Relaxed structures: Mg2TiPd9

In Mg2TiPd9, one Ti atom in 4 was replaced by Sc or W. All runs used one cell of 48 atoms, in which the atoms and the lattice relaxed.

Mg2TiPd9 (P4/mmm), relaxed in optPBE-vdW (VASP):
{"group": "P4/mmm", "cell": {"a": 3.961, "c": 11.915}, "sites": [["Mg", "2g", 0, 0, 0.3336], ["Pd", "1c", 0.5, 0.5, 0], ["Pd", "2e", 0, 0.5, 0.5], ["Pd", "2h", 0.5, 0.5, 0.3295], ["Pd", "4i", 0, 0.5, 0.1607], ["Ti", "1a", 0, 0, 0]]}

Mg2TiPd9 (P4/mmm), relaxed in HSE06 (our DFT code):
{"group": "P4/mmm", "cell": {"a": 3.905, "c": 11.917}, "sites": [["Mg", "2g", 0, 0, 0.3334], ["Pd", "1c", 0.5, 0.5, 0], ["Pd", "2e", 0, 0.5, 0.5], ["Pd", "2h", 0.5, 0.5, 0.3278], ["Pd", "4i", 0, 0.5, 0.1587], ["Ti", "1a", 0, 0, 0]]}

Sc substituting for Ti in Mg2TiPd9 (P4/mmm), 1 in 4, relaxed in r2SCAN (our DFT code):
{"group": "I4/mmm", "cell": {"a": 7.849, "c": 23.584}, "sites": [["Mg", "4e", 0, 0, 0.1662], ["Mg", "4e", 0, 0, 0.3328], ["Mg", "8g", 0, 0.5, 0.1675], ["Pd", "8h", 0.2473, 0.2473, 0.5], ["Pd", "16m", 0.2494, 0.2494, 0.3348], ["Pd", "16n", 0, 0.249, 0.4191], ["Pd", "16n", 0, 0.2495, 0.2498], ["Pd", "16n", 0, 0.2545, 0.0818], ["Sc", "2a", 0, 0, 0], ["Ti", "2b", 0, 0, 0.5], ["Ti", "4c", 0, 0.5, 0]]}

Sc substituting for Ti in Mg2TiPd9 (P4/mmm), 1 in 4, relaxed in PBEsol (our DFT code):
{"group": "I4/mmm", "cell": {"a": 7.801, "c": 23.388}, "sites": [["Mg", "4e", 0, 0, 0.1661], ["Mg", "4e", 0, 0, 0.3329], ["Mg", "8g", 0, 0.5, 0.1674], ["Pd", "8h", 0.2473, 0.2473, 0.5], ["Pd", "16m", 0.2495, 0.2495, 0.3347], ["Pd", "16n", 0, 0.2491, 0.419], ["Pd", "16n", 0, 0.2495, 0.2498], ["Pd", "16n", 0, 0.2542, 0.0818], ["Sc", "2a", 0, 0, 0], ["Ti", "2b", 0, 0, 0.5], ["Ti", "4c", 0, 0.5, 0]]}

Sc substituting for Ti in Mg2TiPd9 (P4/mmm), 1 in 4, relaxed in optPBE-vdW (VASP):
{"group": "I4/mmm", "cell": {"a": 7.939, "c": 23.851}, "sites": [["Mg", "4e", 0, 0, 0.1662], ["Mg", "4e", 0, 0, 0.3329], ["Mg", "8g", 0, 0.5, 0.1674], ["Pd", "8h", 0.2473, 0.2473, 0.5], ["Pd", "16m", 0.2494, 0.2494, 0.3348], ["Pd", "16n", 0, 0.249, 0.4192], ["Pd", "16n", 0, 0.2495, 0.2498], ["Pd", "16n", 0, 0.2543, 0.0817], ["Sc", "2a", 0, 0, 0], ["Ti", "2b", 0, 0, 0.5], ["Ti", "4c", 0, 0.5, 0]]}

Sc substituting for Ti in Mg2TiPd9 (P4/mmm), 1 in 4, relaxed in HSE06 (our DFT code):
{"group": "I4/mmm", "cell": {"a": 7.833, "c": 23.834}, "sites": [["Mg", "4e", 0, 0, 0.1662], ["Mg", "4e", 0, 0, 0.3328], ["Mg", "8g", 0, 0.5, 0.1673], ["Pd", "8h", 0.2475, 0.2475, 0.5], ["Pd", "16m", 0.249, 0.249, 0.3356], ["Pd", "16n", 0, 0.2486, 0.4203], ["Pd", "16n", 0, 0.2496, 0.2497], ["Pd", "16n", 0, 0.255, 0.0809], ["Sc", "2a", 0, 0, 0], ["Ti", "2b", 0, 0, 0.5], ["Ti", "4c", 0, 0.5, 0]]}

W substituting for Ti in Mg2TiPd9 (P4/mmm), 1 in 4, relaxed in r2SCAN (our DFT code):
{"group": "I4/mmm", "cell": {"a": 7.832, "c": 23.575}, "sites": [["Mg", "4e", 0, 0, 0.1676], ["Mg", "4e", 0, 0, 0.3332], ["Mg", "8g", 0, 0.5, 0.1669], ["Pd", "8h", 0.2475, 0.2475, 0], ["Pd", "16m", 0.2496, 0.2496, 0.3354], ["Pd", "16n", 0, 0.2485, 0.0802], ["Pd", "16n", 0, 0.2502, 0.25], ["Pd", "16n", 0, 0.2503, 0.4202], ["Ti", "2b", 0, 0, 0.5], ["Ti", "4c", 0, 0.5, 0], ["W", "2a", 0, 0, 0]]}

W substituting for Ti in Mg2TiPd9 (P4/mmm), 1 in 4, relaxed in PBEsol (our DFT code):
{"group": "I4/mmm", "cell": {"a": 7.784, "c": 23.399}, "sites": [["Mg", "4e", 0, 0, 0.1675], ["Mg", "4e", 0, 0, 0.3332], ["Mg", "8g", 0, 0.5, 0.167], ["Pd", "8h", 0.2479, 0.2479, 0], ["Pd", "16m", 0.2497, 0.2497, 0.3352], ["Pd", "16n", 0, 0.2487, 0.0803], ["Pd", "16n", 0, 0.2502, 0.42], ["Pd", "16n", 0, 0.2502, 0.25], ["Ti", "2b", 0, 0, 0.5], ["Ti", "4c", 0, 0.5, 0], ["W", "2a", 0, 0, 0]]}

W substituting for Ti in Mg2TiPd9 (P4/mmm), 1 in 4, relaxed in optPBE-vdW (VASP):
{"group": "I4/mmm", "cell": {"a": 7.919, "c": 23.85}, "sites": [["Mg", "4e", 0, 0, 0.1675], ["Mg", "4e", 0, 0, 0.3332], ["Mg", "8g", 0, 0.5, 0.1669], ["Pd", "8h", 0.2476, 0.2476, 0], ["Pd", "16m", 0.2496, 0.2496, 0.3354], ["Pd", "16n", 0, 0.2486, 0.0802], ["Pd", "16n", 0, 0.2502, 0.25], ["Pd", "16n", 0, 0.2502, 0.4202], ["Ti", "2b", 0, 0, 0.5], ["Ti", "4c", 0, 0.5, 0], ["W", "2a", 0, 0, 0]]}

W substituting for Ti in Mg2TiPd9 (P4/mmm), 1 in 4, relaxed in HSE06 (our DFT code):
{"group": "I4/mmm", "cell": {"a": 7.815, "c": 23.785}, "sites": [["Mg", "4e", 0, 0, 0.1673], ["Mg", "4e", 0, 0, 0.3337], ["Mg", "8g", 0, 0.5, 0.1665], ["Pd", "8h", 0.2459, 0.2459, 0], ["Pd", "16m", 0.2491, 0.2491, 0.3364], ["Pd", "16n", 0, 0.2483, 0.0795], ["Pd", "16n", 0, 0.2503, 0.4217], ["Pd", "16n", 0, 0.2503, 0.2499], ["Ti", "2b", 0, 0, 0.5], ["Ti", "4c", 0, 0.5, 0], ["W", "2a", 0, 0, 0]]}
